Relaxed structures: Ca2HfMnBi4

Biaxial strain was applied to Ca2HfMnBi4 in the (001) plane. Positive strain is tensile. The atoms and the rest of the lattice relaxed, so that the only stress is the imposed one.

Ca2HfMnBi4 (P-4m2), -0.75% biaxial strain in the (001) plane, spin-polarized, relaxed in PBEsol (VASP):
{"group": "P-4m2", "cell": {"a": 4.375, "c": 11.153}, "sites": [["Bi", "1c", 0.5, 0.5, 0.5], ["Bi", "1d", 0, 0, 0.5], ["Bi", "2g", 0, 0.5, 0.1699], ["Ca", "2g", 0, 0.5, 0.7321], ["Hf", "1b", 0.5, 0.5, 0], ["Mn", "1a", 0, 0, 0]]}

Ca2HfMnBi4 (P-4m2), +0.75% biaxial strain in the (001) plane, spin-polarized, relaxed in PBEsol (VASP):
{"group": "P-4m2", "cell": {"a": 4.441, "c": 10.986}, "sites": [["Bi", "1c", 0.5, 0.5, 0.5], ["Bi", "1d", 0, 0, 0.5], ["Bi", "2g", 0, 0.5, 0.1694], ["Ca", "2g", 0, 0.5, 0.7322], ["Hf", "1b", 0.5, 0.5, 0], ["Mn", "1a", 0, 0, 0]]}

Ca2HfMnBi4 (P-4m2), +1.5% biaxial strain in the (001) plane, spin-polarized, relaxed in PBEsol (VASP):
{"group": "P-4m2", "cell": {"a": 4.474, "c": 10.898}, "sites": [["Bi", "1c", 0.5, 0.5, 0.5], ["Bi", "1d", 0, 0, 0.5], ["Bi", "2g", 0, 0.5, 0.169], ["Ca", "2g", 0, 0.5, 0.7321], ["Hf", "1b", 0.5, 0.5, 0], ["Mn", "1a", 0, 0, 0]]}

Ca2HfMnBi4 (P-4m2), +1.5% biaxial strain in the (001) plane, other dimensions held, spin-polarized, relaxed in PBEsol (VASP):
{"group": "P-4m2", "cell": {"a": 4.474, "c": 11.071}, "sites": [["Bi", "1c", 0.5, 0.5, 0.5], ["Bi", "1d", 0, 0, 0.5], ["Bi", "2g", 0, 0.5, 0.1672], ["Ca", "2g", 0, 0.5, 0.7313], ["Hf", "1b", 0.5, 0.5, 0], ["Mn", "1a", 0, 0, 0]]}
